AgIn3P2Te2 (P-4m2)

The starting structure is a calculated one, made by putting other elements into a structure from the Materials Project or the Crystallography Open Database and relaxing it with the learned potential PET-OMat.

Method
PBEsol: plane-wave DFT (GPAW), gave the structure
HSE06: hybrid DFT (VASP), at the PBEsol geometry
SevenNet-l3i5: machine-learned potential, relaxed for itself

Computing times, on virtual CPUs of a shared Intel Xeon server
Method | k-points | One run
PBEsol (GPAW) | 6×6×2 | 1.9 min on 2 CPUs
r2SCAN (VASP) | 6×6×2 | not given
CAM-B3LYP (VASP) | 3×3×1 | not given
HSE06 (VASP) | 3×3×1 | not given
SevenNet-l3i5 | n/a | under 1 s on 1 CPU
One run is the wall time to compute the 8-atom cell from scratch, at fixed geometry with those k-points, plus any analysis of its bands, orbitals and charges, which differs between methods.

Spin-orbit coupling is left out of the properties listed below, though the crystal holds Te. The formation energy's elemental references include orthorhombic P.

Properties
Band gap (eV): PBEsol gives 0.00, HSE06 gives 0.81
Formation energy (eV/atom): PBEsol gives −0.199, SevenNet-l3i5 gives −0.249
Volume per atom (Å³): PBEsol gives 28.83, SevenNet-l3i5 gives 30.52
Bulk modulus (GPa): PBEsol gives 55, SevenNet-l3i5 gives 43
Shear modulus (GPa): PBEsol gives 20, SevenNet-l3i5 gives 19

It has no band gap in PBEsol. CAM-B3LYP typically makes a semiconductor's gap 2.5 eV too wide. The hybrid CAM-B3LYP in the program VASP disagrees on the band gap, giving 3.30 eV.

Stability
At 0 K, PBEsol finds no imaginary vibration at the zone centre.

Structure
The crystal is tetragonal (P-4m2). Its primitive cell in POSCAR format:
AgIn3P2Te2
1.0
4.2971 0 0
0 4.2971 0
0 0 12.4892
P Ag In Te
2 1 3 2
Direct
0 0.5 0.3868
0.5 0 0.6132
0 0 0
0 0 0.5
0.5 0.5 0.2741
0.5 0.5 0.7259
0 0.5 0.8673
0.5 0 0.1327

Ag has 4 Te at 2.71 Å.